Relaxed structures: CGe13Si2

Biaxial strain was applied to CGe13Si2 in the (0001) plane. Positive strain is tensile. Indices refer to the conventional cell of the ordered crystal (P3m1). The atoms and the rest of the lattice relaxed, so that the only stress is the imposed one.

CGe13Si2 (P3m1), -1% biaxial strain in the (0001) plane, relaxed in r2SCAN (VASP):
{"group": "P3m1", "cell": {"a": 3.861, "c": 25.718}, "sites": [["C", "1b", "1/3", "2/3", 0.6714], ["Ge", "1a", 0, 0, 0.0431], ["Ge", "1a", 0, 0, 0.2032], ["Ge", "1a", 0, 0, 0.2982], ["Ge", "1a", 0, 0, 0.4627], ["Ge", "1a", 0, 0, 0.5572], ["Ge", "1a", 0, 0, 0.6934], ["Ge", "1a", 0, 0, 0.9484], ["Ge", "1b", "1/3", "2/3", 0.0776], ["Ge", "1b", "1/3", "2/3", 0.5932], ["Ge", "1c", "2/3", "1/3", 0.3326], ["Ge", "1c", "2/3", "1/3", 0.428], ["Ge", "1c", "2/3", "1/3", 0.8183], ["Ge", "1c", "2/3", "1/3", 0.9142], ["Si", "1a", 0, 0, 0.7869], ["Si", "1b", "1/3", "2/3", 0.1713]]}

CGe13Si2 (P3m1), -1% biaxial strain in the (0001) plane, relaxed in PBEsol (GPAW):
{"group": "P3m1", "cell": {"a": 3.864, "c": 25.782}, "sites": [["C", "1b", "1/3", "2/3", 0.6719], ["Ge", "1a", 0, 0, 0.0428], ["Ge", "1a", 0, 0, 0.2034], ["Ge", "1a", 0, 0, 0.2984], ["Ge", "1a", 0, 0, 0.4633], ["Ge", "1a", 0, 0, 0.5576], ["Ge", "1a", 0, 0, 0.6927], ["Ge", "1a", 0, 0, 0.9482], ["Ge", "1b", "1/3", "2/3", 0.0777], ["Ge", "1b", "1/3", "2/3", 0.5939], ["Ge", "1c", "2/3", "1/3", 0.333], ["Ge", "1c", "2/3", "1/3", 0.4283], ["Ge", "1c", "2/3", "1/3", 0.8178], ["Ge", "1c", "2/3", "1/3", 0.9136], ["Si", "1a", 0, 0, 0.7862], ["Si", "1b", "1/3", "2/3", 0.1713]]}

CGe13Si2 (P3m1), +1% biaxial strain in the (0001) plane, relaxed in r2SCAN (VASP):
{"group": "P3m1", "cell": {"a": 3.939, "c": 25.566}, "sites": [["C", "1b", "1/3", "2/3", 0.6715], ["Ge", "1a", 0, 0, 0.0436], ["Ge", "1a", 0, 0, 0.2027], ["Ge", "1a", 0, 0, 0.2986], ["Ge", "1a", 0, 0, 0.4622], ["Ge", "1a", 0, 0, 0.5574], ["Ge", "1a", 0, 0, 0.6935], ["Ge", "1a", 0, 0, 0.948], ["Ge", "1b", "1/3", "2/3", 0.0772], ["Ge", "1b", "1/3", "2/3", 0.5928], ["Ge", "1c", "2/3", "1/3", 0.332], ["Ge", "1c", "2/3", "1/3", 0.4284], ["Ge", "1c", "2/3", "1/3", 0.818], ["Ge", "1c", "2/3", "1/3", 0.9148], ["Si", "1a", 0, 0, 0.7875], ["Si", "1b", "1/3", "2/3", 0.1717]]}

CGe13Si2 (P3m1), +1% biaxial strain in the (0001) plane, relaxed in PBEsol (GPAW):
{"group": "P3m1", "cell": {"a": 3.942, "c": 25.599}, "sites": [["C", "1b", "1/3", "2/3", 0.672], ["Ge", "1a", 0, 0, 0.0434], ["Ge", "1a", 0, 0, 0.2028], ["Ge", "1a", 0, 0, 0.2987], ["Ge", "1a", 0, 0, 0.4626], ["Ge", "1a", 0, 0, 0.5578], ["Ge", "1a", 0, 0, 0.6929], ["Ge", "1a", 0, 0, 0.9478], ["Ge", "1b", "1/3", "2/3", 0.0771], ["Ge", "1b", "1/3", "2/3", 0.5934], ["Ge", "1c", "2/3", "1/3", 0.3323], ["Ge", "1c", "2/3", "1/3", 0.4286], ["Ge", "1c", "2/3", "1/3", 0.8175], ["Ge", "1c", "2/3", "1/3", 0.9143], ["Si", "1a", 0, 0, 0.787], ["Si", "1b", "1/3", "2/3", 0.1717]]}

CGe13Si2 (P3m1), +2% biaxial strain in the (0001) plane, relaxed in r2SCAN (VASP):
{"group": "P3m1", "cell": {"a": 3.978, "c": 25.502}, "sites": [["C", "1b", "1/3", "2/3", 0.6715], ["Ge", "1a", 0, 0, 0.0439], ["Ge", "1a", 0, 0, 0.2025], ["Ge", "1a", 0, 0, 0.2988], ["Ge", "1a", 0, 0, 0.4619], ["Ge", "1a", 0, 0, 0.5575], ["Ge", "1a", 0, 0, 0.6935], ["Ge", "1a", 0, 0, 0.9479], ["Ge", "1b", "1/3", "2/3", 0.077], ["Ge", "1b", "1/3", "2/3", 0.5926], ["Ge", "1c", "2/3", "1/3", 0.3318], ["Ge", "1c", "2/3", "1/3", 0.4285], ["Ge", "1c", "2/3", "1/3", 0.8178], ["Ge", "1c", "2/3", "1/3", 0.9151], ["Si", "1a", 0, 0, 0.7878], ["Si", "1b", "1/3", "2/3", 0.1719]]}

CGe13Si2 (P3m1), +2% biaxial strain in the (0001) plane, relaxed in PBEsol (GPAW):
{"group": "P3m1", "cell": {"a": 3.981, "c": 25.515}, "sites": [["C", "1b", "1/3", "2/3", 0.6721], ["Ge", "1a", 0, 0, 0.0437], ["Ge", "1a", 0, 0, 0.2026], ["Ge", "1a", 0, 0, 0.2989], ["Ge", "1a", 0, 0, 0.4623], ["Ge", "1a", 0, 0, 0.558], ["Ge", "1a", 0, 0, 0.6929], ["Ge", "1a", 0, 0, 0.9476], ["Ge", "1b", "1/3", "2/3", 0.0768], ["Ge", "1b", "1/3", "2/3", 0.5931], ["Ge", "1c", "2/3", "1/3", 0.3319], ["Ge", "1c", "2/3", "1/3", 0.4288], ["Ge", "1c", "2/3", "1/3", 0.8174], ["Ge", "1c", "2/3", "1/3", 0.9147], ["Si", "1a", 0, 0, 0.7874], ["Si", "1b", "1/3", "2/3", 0.1719]]}

CGe13Si2 (P3m1), +2% biaxial strain in the (0001) plane, other dimensions held, relaxed in r2SCAN (VASP):
{"group": "P3m1", "cell": {"a": 3.978, "c": 25.64}, "sites": [["C", "1b", "1/3", "2/3", 0.6713], ["Ge", "1a", 0, 0, 0.0438], ["Ge", "1a", 0, 0, 0.2026], ["Ge", "1a", 0, 0, 0.2987], ["Ge", "1a", 0, 0, 0.4621], ["Ge", "1a", 0, 0, 0.5575], ["Ge", "1a", 0, 0, 0.6935], ["Ge", "1a", 0, 0, 0.9479], ["Ge", "1b", "1/3", "2/3", 0.077], ["Ge", "1b", "1/3", "2/3", 0.5927], ["Ge", "1c", "2/3", "1/3", 0.3319], ["Ge", "1c", "2/3", "1/3", 0.4285], ["Ge", "1c", "2/3", "1/3", 0.8179], ["Ge", "1c", "2/3", "1/3", 0.915], ["Si", "1a", 0, 0, 0.7877], ["Si", "1b", "1/3", "2/3", 0.1718]]}

CGe13Si2 (P3m1), +2% biaxial strain in the (0001) plane, other dimensions held, relaxed in PBEsol (GPAW):
{"group": "P3m1", "cell": {"a": 3.981, "c": 25.687}, "sites": [["C", "1b", "1/3", "2/3", 0.6718], ["Ge", "1a", 0, 0, 0.0436], ["Ge", "1a", 0, 0, 0.2027], ["Ge", "1a", 0, 0, 0.2988], ["Ge", "1a", 0, 0, 0.4624], ["Ge", "1a", 0, 0, 0.5579], ["Ge", "1a", 0, 0, 0.6929], ["Ge", "1a", 0, 0, 0.9477], ["Ge", "1b", "1/3", "2/3", 0.077], ["Ge", "1b", "1/3", "2/3", 0.5932], ["Ge", "1c", "2/3", "1/3", 0.3321], ["Ge", "1c", "2/3", "1/3", 0.4287], ["Ge", "1c", "2/3", "1/3", 0.8175], ["Ge", "1c", "2/3", "1/3", 0.9146], ["Si", "1a", 0, 0, 0.7872], ["Si", "1b", "1/3", "2/3", 0.1718]]}
